Relaxed structures: Li2In

In Li2In, every In atom was replaced by Mg or Al. Each began in the structure of Li2In, and the atoms and the lattice relaxed within its symmetry.

Li2In (Cmcm), relaxed in PBE (our DFT code):
{"group": "Cmcm", "cell": {"a": 4.732, "b": 10.081, "c": 4.724}, "sites": [["In", "4c", 0, 0.0894, 0.75], ["Li", "4c", 0, 0.2434, 0.25], ["Li", "4c", 0, 0.4114, 0.75]]}

Li2In (Cmcm), relaxed in LDA (GPAW):
{"group": "Cmcm", "cell": {"a": 4.592, "b": 9.742, "c": 4.579}, "sites": [["In", "4c", 0, 0.0881, 0.75], ["Li", "4c", 0, 0.2429, 0.25], ["Li", "4c", 0, 0.4102, 0.75]]}

Li2In (Cmcm), relaxed in r2SCAN (our DFT code):
{"group": "Cmcm", "cell": {"a": 4.732, "b": 10.021, "c": 4.704}, "sites": [["In", "4c", 0, 0.0868, 0.75], ["Li", "4c", 0, 0.2423, 0.25], ["Li", "4c", 0, 0.4104, 0.75]]}

Li2In (Cmcm), relaxed in PW91 (SIESTA):
{"group": "Cmcm", "cell": {"a": 4.743, "b": 10.116, "c": 4.734}, "sites": [["In", "4c", 0, 0.0897, 0.75], ["Li", "4c", 0, 0.2449, 0.25], ["Li", "4c", 0, 0.4115, 0.75]]}

Li2Mg (Cmcm), relaxed in PBE (our DFT code):
{"group": "Cmcm", "cell": {"a": 4.889, "b": 10.216, "c": 4.924}, "sites": [["Li", "4c", 0, 0.2471, 0.75], ["Li", "4c", 0, 0.4115, 0.25], ["Mg", "4c", 0, 0.0876, 0.25]]}

Li2Mg (Cmcm), relaxed in LDA (GPAW):
{"group": "Cmcm", "cell": {"a": 4.72, "b": 10.246, "c": 4.769}, "sites": [["Li", "4c", 0, 0.247, 0.75], ["Li", "4c", 0, 0.4116, 0.25], ["Mg", "4c", 0, 0.0877, 0.25]]}

Li2Mg (Cmcm), relaxed in r2SCAN (our DFT code):
{"group": "Cmcm", "cell": {"a": 4.91, "b": 10.241, "c": 4.941}, "sites": [["Li", "4c", 0, 0.2467, 0.75], ["Li", "4c", 0, 0.4115, 0.25], ["Mg", "4c", 0, 0.0865, 0.25]]}

Li2Mg (Cmcm), relaxed in PW91 (SIESTA):
{"group": "Cmcm", "cell": {"a": 4.9, "b": 10.201, "c": 4.934}, "sites": [["Li", "4c", 0, 0.2473, 0.75], ["Li", "4c", 0, 0.411, 0.25], ["Mg", "4c", 0, 0.0871, 0.25]]}

Li2Al (Cmcm), relaxed in PBE (our DFT code):
{"group": "Cmcm", "cell": {"a": 4.6, "b": 9.611, "c": 4.458}, "sites": [["Al", "4c", 0, 0.0765, 0.75], ["Li", "4c", 0, 0.2418, 0.25], ["Li", "4c", 0, 0.4099, 0.75]]}

Li2Al (Cmcm), relaxed in LDA (GPAW):
{"group": "Cmcm", "cell": {"a": 4.511, "b": 9.455, "c": 4.384}, "sites": [["Al", "4c", 0, 0.0775, 0.75], ["Li", "4c", 0, 0.2421, 0.25], ["Li", "4c", 0, 0.4099, 0.75]]}

Li2Al (Cmcm), relaxed in r2SCAN (our DFT code):
{"group": "Cmcm", "cell": {"a": 4.617, "b": 9.641, "c": 4.459}, "sites": [["Al", "4c", 0, 0.0746, 0.75], ["Li", "4c", 0, 0.2407, 0.25], ["Li", "4c", 0, 0.4094, 0.75]]}

Li2Al (Cmcm), relaxed in PW91 (SIESTA):
{"group": "Cmcm", "cell": {"a": 4.614, "b": 9.665, "c": 4.474}, "sites": [["Al", "4c", 0, 0.0766, 0.75], ["Li", "4c", 0, 0.2435, 0.25], ["Li", "4c", 0, 0.4102, 0.75]]}

Li2Mg (Cmcm), held on the lattice of Li2In, relaxed in PBE (our DFT code):
{"group": "Cmcm", "cell": {"a": 4.732, "b": 10.081, "c": 4.724}, "sites": [["Li", "4c", 0, 0.2479, 0.25], ["Li", "4c", 0, 0.4116, 0.75], ["Mg", "4c", 0, 0.0892, 0.75]]}

Li2Mg (Cmcm), held on the lattice of Li2In, relaxed in LDA (GPAW):
{"group": "Cmcm", "cell": {"a": 4.592, "b": 9.742, "c": 4.579}, "sites": [["Li", "4c", 0, 0.2482, 0.25], ["Li", "4c", 0, 0.412, 0.75], ["Mg", "4c", 0, 0.0899, 0.75]]}

Li2Mg (Cmcm), held on the lattice of Li2In, relaxed in r2SCAN (our DFT code):
{"group": "Cmcm", "cell": {"a": 4.732, "b": 10.021, "c": 4.704}, "sites": [["Li", "4c", 0, 0.2479, 0.25], ["Li", "4c", 0, 0.4116, 0.75], ["Mg", "4c", 0, 0.0887, 0.75]]}

Li2Mg (Cmcm), held on the lattice of Li2In, relaxed in PW91 (SIESTA):
{"group": "Cmcm", "cell": {"a": 4.744, "b": 10.112, "c": 4.735}, "sites": [["Li", "4c", 0, 0.2479, 0.25], ["Li", "4c", 0, 0.4111, 0.75], ["Mg", "4c", 0, 0.0886, 0.75]]}
